Crystal record: In3Al2NSb4 (C2)

This crystal was built from In3Al2AsSb4 (C2; itself made from InSb by substitution) by replacing As by N.

VASP relaxed the cell in r2SCAN, with PBE PAW potentials (N, Al, In_d, Sb), a 520 eV cutoff, Gaussian smearing of 0.02 eV. That geometry also served for the hybrid HSE06 (VASP). A copy was also relaxed with PBEsol (VASP).

Computing times, on virtual CPUs of a shared Intel Xeon server
Method | k-points | One run
r2SCAN (VASP) | 5×5×4 | not given
PBEsol (VASP) | 5×5×4 | not given
TASK (GPAW) | 5×5×4 | 33 min on 8 CPUs
HSE06 (VASP) | 3×3×2 | not given
One run is the wall time to compute the 10-atom cell from scratch, at fixed geometry with those k-points, plus any analysis of its bands, orbitals and charges, which differs between methods.

Spin-orbit coupling is left out of the properties listed below, though the crystal holds Sb. Optical values are for the mean permittivity over polarisations, from direct transitions, broadened by 0.1 eV or more, and lack excitons, local fields and phonons. They have a k-mesh of their own (8×8×6), which can leave them a few per cent off. For HSE06 they come from the transitions of r2SCAN, all moved by the difference between the direct gaps, which can jump by a few tenths of an eV where that gap changes its k-point or its bands. The onset of absorption is not the band gap. In tests on known crystals, it was typically 23% too low in PBEsol and 8% too low in r2SCAN, but 9% too high with the hybrid HSE06.

The crystal is monoclinic (C2). Its primitive cell in JSON:
{"lattice_angstrom": [[6.6106, -3.0231, -0.0154], [6.6106, 3.0231, -0.0154], [-6.6262, 0.0, 6.8371]], "species": ["Al", "Al", "N", "In", "In", "In", "Sb", "Sb", "Sb", "Sb"], "fractional": [[0.4114, 0.8971, 0.5734], [0.1029, 0.5886, 0.4266], [0.4157, 0.5843, 0.5], [0.1939, 0.8061, 0.0], [0.723, 0.4374, 0.7526], [0.5626, 0.277, 0.2474], [0.8293, 0.9286, 0.6627], [0.6907, 0.751, 0.1274], [0.249, 0.3093, 0.8726], [0.0714, 0.1707, 0.3373]]}

Property | Method and value
Band gap (eV) | r2SCAN gives 0.03, HSE06 gives 0.25, PBEsol gives 0.00
Formation energy (eV/atom) | r2SCAN gives −0.252, PBEsol gives −0.125
Volume per atom (Å³) | r2SCAN gives 27.27, PBEsol gives 26.90
Onset of strong absorption (10 per μm), in eV | r2SCAN gives 1.36, HSE06 gives 1.54

The r2SCAN gap is so narrow that the bands may be crossed or inverted.